Relaxed structures: HfTa2Si2

One point defect at a time was put into HfTa2Si2: Hf vacancy; Ta vacancy. The perfect cell has 30 atoms. Its lattice was held, and the atoms relaxed.

HfTa2Si2 (P4/mbm), relaxed in r2SCAN+SOC:
{"group": "P4/mbm", "cell": {"a": 6.82, "c": 3.481}, "sites": [["Hf", "2a", 0, 0, 0], ["Si", "4g", 0.1254, 0.3746, 0], ["Ta", "4h", 0.1702, 0.6702, 0.5]]}

A neutral Hf vacancy in HfTa2Si2 (P4/mbm), 30-atom cell, relaxed in r2SCAN:
{"group": "P4/m", "cell": {"a": 6.824, "c": 10.448}, "sites": [["Hf", "1c", 0.5, 0.5, 0], ["Hf", "2g", 0, 0, 0.3305], ["Hf", "2h", 0.5, 0.5, 0.3321], ["Si", "4j", 0.1148, 0.3594, 0], ["Si", "8l", 0.1245, 0.3742, 0.3314], ["Ta", "4k", 0.1703, 0.6701, 0.5], ["Ta", "8l", 0.1724, 0.6658, 0.1659]]}

A neutral Hf vacancy in HfTa2Si2 (P4/mbm), 30-atom cell, relaxed in PBEsol:
{"group": "P4/m", "cell": {"a": 6.803, "c": 10.381}, "sites": [["Hf", "1c", 0.5, 0.5, 0], ["Hf", "2g", 0, 0, 0.3298], ["Hf", "2h", 0.5, 0.5, 0.3326], ["Si", "4j", 0.115, 0.3579, 0], ["Si", "8l", 0.1249, 0.3736, 0.3314], ["Ta", "4k", 0.1702, 0.6702, 0.5], ["Ta", "8l", 0.1729, 0.6651, 0.166]]}

A neutral Hf vacancy in HfTa2Si2 (P4/mbm), 30-atom cell, relaxed in r2SCAN+SOC:
{"group": "P4/m", "cell": {"a": 6.82, "c": 10.442}, "sites": [["Hf", "1c", 0.5, 0.5, 0], ["Hf", "2g", 0, 0, 0.3308], ["Hf", "2h", 0.5, 0.5, 0.332], ["Si", "4j", 0.1154, 0.3597, 0], ["Si", "8l", 0.1247, 0.374, 0.3315], ["Ta", "4k", 0.1702, 0.6698, 0.5], ["Ta", "8l", 0.1722, 0.6659, 0.1659]]}

A neutral Ta vacancy in HfTa2Si2 (P4/mbm), 30-atom cell, relaxed in r2SCAN:
{"group": "Amm2", "cell": {"a": 10.448, "b": 9.65, "c": 9.65}, "sites": [["Hf", "4e", 0.5, 0.2499, 0.25], ["Hf", "8f", 0.1641, 0.2491, 0.7513], ["Si", "2b", 0.5, 0, 0.1253], ["Si", "2b", 0.5, 0, 0.8764], ["Si", "4c", 0.1556, 0, 0.8687], ["Si", "4c", 0.1694, 0, 0.1227], ["Si", "4e", 0.5, 0.1246, 0.4998], ["Si", "8f", 0.1597, 0.1222, 0.5026], ["Ta", "2a", 0, 0, 0.322], ["Ta", "4c", 0.33, 0, 0.6716], ["Ta", "4c", 0.3337, 0, 0.3304], ["Ta", "4d", 0, 0.1698, 0.003], ["Ta", "8f", 0.3332, 0.1711, 0.9995]]}

A neutral Ta vacancy in HfTa2Si2 (P4/mbm), 30-atom cell, relaxed in PBEsol:
{"group": "Amm2", "cell": {"a": 10.381, "b": 9.621, "c": 9.621}, "sites": [["Hf", "4e", 0.5, 0.2498, 0.25], ["Hf", "8f", 0.1642, 0.2496, 0.7516], ["Si", "2b", 0.5, 0, 0.1258], ["Si", "2b", 0.5, 0, 0.8758], ["Si", "4c", 0.1539, 0, 0.8668], ["Si", "4c", 0.1698, 0, 0.1228], ["Si", "4e", 0.5, 0.1252, 0.5], ["Si", "8f", 0.159, 0.1226, 0.5033], ["Ta", "2a", 0, 0, 0.3216], ["Ta", "4c", 0.33, 0, 0.6717], ["Ta", "4c", 0.3334, 0, 0.3307], ["Ta", "4d", 0, 0.1695, 0.0034], ["Ta", "8f", 0.3328, 0.1712, 0.9991]]}

A neutral Ta vacancy in HfTa2Si2 (P4/mbm), 30-atom cell, relaxed in r2SCAN+SOC:
{"group": "Amm2", "cell": {"a": 10.442, "b": 9.645, "c": 9.645}, "sites": [["Hf", "4e", 0.5, 0.2499, 0.25], ["Hf", "8f", 0.1642, 0.2492, 0.7513], ["Si", "2b", 0.5, 0, 0.1255], ["Si", "2b", 0.5, 0, 0.8762], ["Si", "4c", 0.1556, 0, 0.8684], ["Si", "4c", 0.1695, 0, 0.1229], ["Si", "4e", 0.5, 0.1248, 0.4998], ["Si", "8f", 0.1596, 0.1224, 0.5026], ["Ta", "2a", 0, 0, 0.322], ["Ta", "4c", 0.3301, 0, 0.6714], ["Ta", "4c", 0.3337, 0, 0.3306], ["Ta", "4d", 0, 0.1695, 0.0032], ["Ta", "8f", 0.3332, 0.1709, 0.9995]]}
